Relaxed structures: Ga3AlSeTe5

In Ga3AlSeTe5, a fraction x of the Te atoms was replaced by S. Every composition used one cell of 10 atoms with 5 of these sites, and the atoms and the lattice relaxed.

Ga3AlSeTe3S2 (Cm), relaxed in PBEsol:
{"group": "Cm", "cell": {"a": 12.945, "b": 3.927, "c": 11.465, "beta": 114.13}, "sites": [["Al", "2a", 0.1735, 0.5, 0.827], ["Ga", "2a", 0.1661, 0.5, 0.3175], ["Ga", "2a", 0.3355, 0, 0.6743], ["Ga", "2a", 0.3459, 0, 0.1781], ["S", "2a", 0.3357, 0.5, 0.2935], ["S", "2a", 0.3359, 0.5, 0.7951], ["Se", "2a", 0.0019, 0.5, 0.1231], ["Te", "2a", 0.0018, 0.5, 0.6114], ["Te", "2a", 0.1481, 0, 0.4604], ["Te", "2a", 0.1555, 0, 0.9696]]}

Ga3AlSeTe2S3 (Cm), relaxed in PBEsol:
{"group": "Cm", "cell": {"a": 13.115, "b": 3.818, "c": 11.16, "beta": 115.51}, "sites": [["Al", "2a", 0.3314, 0, 0.1622], ["Ga", "2a", 0.1555, 0.5, 0.8448], ["Ga", "2a", 0.1786, 0.5, 0.3371], ["Ga", "2a", 0.3442, 0, 0.6673], ["S", "2a", 0.1791, 0, 0.2122], ["S", "2a", 0.322, 0.5, 0.0394], ["S", "2a", 0.3424, 0.5, 0.5377], ["Se", "2a", 0.4922, 0, 0.8819], ["Te", "2a", 0.0053, 0.5, 0.3831], ["Te", "2a", 0.1494, 0, 0.6843]]}

Ga3AlSeTeS4 (Cm), relaxed in PBEsol:
{"group": "Cm", "cell": {"a": 12.828, "b": 3.708, "c": 10.767, "beta": 114.69}, "sites": [["Al", "2a", 0.1703, 0.5, 0.8385], ["Ga", "2a", 0.1594, 0.5, 0.3274], ["Ga", "2a", 0.3314, 0, 0.6654], ["Ga", "2a", 0.34, 0, 0.1708], ["S", "2a", 0.1637, 0, 0.462], ["S", "2a", 0.173, 0, 0.968], ["S", "2a", 0.3292, 0.5, 0.2963], ["S", "2a", 0.3324, 0.5, 0.7988], ["Se", "2a", 0.4988, 0, 0.117], ["Te", "2a", 0.0017, 0.5, 0.6058]]}

Ga3AlSeS5 (Cm), relaxed in PBEsol:
{"group": "Cm", "cell": {"a": 12.379, "b": 3.66, "c": 10.647, "beta": 115.46}, "sites": [["Al", "2a", 0.1578, 0.5, 0.8255], ["Ga", "2a", 0.163, 0.5, 0.3296], ["Ga", "2a", 0.3386, 0, 0.1669], ["Ga", "2a", 0.3407, 0, 0.6677], ["S", "2a", 0.1638, 0, 0.9598], ["S", "2a", 0.1649, 0, 0.4652], ["S", "2a", 0.3319, 0.5, 0.7977], ["S", "2a", 0.3385, 0.5, 0.3013], ["S", "2a", 0.4998, 0, 0.6247], ["Se", "2a", 0.0009, 0.5, 0.1115]]}
